Relaxed structures: Mn2InB2

Shear strain was applied to Mn2InB2 between [001] and [100]. The strain is the decrease of the right angle between them, in hundredths of a radian. Indices refer to the conventional cell of the ordered crystal (Cmmm). Only the atoms relaxed in the strained cells.

Mn2InB2 (Cmmm), +1.8% shear strain between [001] and [100], relaxed in PBEsol (VASP):
{"group": "C2/m", "cell": {"a": 2.863, "b": 12.416, "c": 2.866, "beta": 91.03}, "sites": [["B", "4g", 0, 0.2108, 0], ["In", "2a", 0, 0, 0], ["Mn", "4h", 0, 0.3382, 0.5]]}

Mn2InB2 (Cmmm), +3.6% shear strain between [001] and [100], relaxed in PBEsol (VASP):
{"group": "C2/m", "cell": {"a": 2.863, "b": 12.416, "c": 2.866, "beta": 92.06}, "sites": [["B", "4g", 0, 0.2109, 0], ["In", "2a", 0, 0, 0], ["Mn", "4h", 0, 0.3382, 0.5]]}

Mn2InB2 (Cmmm), +5.4% shear strain between [001] and [100], relaxed in PBEsol (VASP) (doubtful):
{"group": "C2/m", "cell": {"a": 2.864, "b": 12.416, "c": 2.867, "beta": 93.09}, "sites": [["B", "4g", 0, 0.211, 0], ["In", "2a", 0, 0, 0], ["Mn", "4h", 0, 0.3382, 0.5]]}
